Relaxed structures: MoCoGe

In MoCoGe, every Ge atom was replaced by Al or Si. Each began in the structure of MoCoGe, and the atoms and the lattice relaxed within its symmetry.

MoCoGe (P-62m), spin-polarized, relaxed in PBE (VASP):
{"group": "P-62m", "cell": {"a": 6.089, "c": 3.82}, "sites": [["Co", "3g", 0, 0.2418, 0.5], ["Ge", "1a", 0, 0, 0], ["Ge", "2d", "1/3", "2/3", 0.5], ["Mo", "3f", 0, 0.5746, 0]]}

MoCoSi (P-62m), held on the lattice of MoCoGe, spin-polarized, relaxed in PBE (VASP):
{"group": "P-62m", "cell": {"a": 6.089, "c": 3.82}, "sites": [["Co", "3g", 0, 0.2443, 0.5], ["Mo", "3f", 0, 0.5782, 0], ["Si", "1a", 0, 0, 0], ["Si", "2d", "1/3", "2/3", 0.5]]}
